Computed properties of Nb2Ni7 (C2/m)

The starting structure is a calculated one, made by putting other elements into a structure from the Materials Project or the Crystallography Open Database and relaxing it with the learned potential PET-OMat.

How was it computed?
We optimised the atoms and lattice with plane-wave r2SCAN in VASP, keeping the symmetry. For comparison we relaxed it with PBEsol (VASP) and the machine-learned potential MACE-MPA-0.

Computing times, on virtual CPUs of a shared AMD EPYC server
Method | k-points | One run
r2SCAN (VASP) | 9×9×6 | 4.6 min on 12 CPUs
PBEsol (VASP) | 9×9×6 | 2.5 min on 4 CPUs
MACE-MPA-0 | n/a | under 1 s on 1 CPU
One run is the wall time to compute the 9-atom cell from scratch, at fixed geometry with those k-points, plus any analysis of its bands, orbitals and charges, which differs between methods.

The properties listed below are for a state with no moment on Ni. The density of states is a broadened average over interpolated bands, and can be 20% or more from the value at the Fermi level itself. The k-mesh alone can make changes of about 3% in the density of states, so its trend here is hardly resolved.

Where are the atoms?
data_Nb2Ni7
_symmetry_space_group_name_H-M 'C2/m'
_symmetry_Int_Tables_number 12
_cell_length_a 4.534
_cell_length_b 8.001
_cell_length_c 6.175
_cell_angle_alpha 90
_cell_angle_beta 107.39
_cell_angle_gamma 90
loop_
_atom_site_label
_atom_site_fract_x
_atom_site_fract_y
_atom_site_fract_z
Ni1 0 0 0
Ni2 0.25 0.25 0
Ni3 0.1426 0.16 0.3485
Nb1 0.6135 0 0.2664

What does the calculation predict?
Method | Formation energy (eV/atom) | Volume per atom (Å³) | Bulk modulus (GPa) | Density of states at E_F (states/eV per atom)
r2SCAN | −0.245 | 11.88 | n/a | 0.72
PBEsol | −0.289 | 11.73 | n/a | 0.76
MACE-MPA-0 | −0.240 | 12.36 | 228 | n/a

It has no band gap in r2SCAN, and the states at the Fermi level are mainly Ni d.

What is known of its stability?
At 0 K, MACE-MPA-0 finds it unstable, with imaginary vibration at the zone centre (down to 41i cm⁻¹).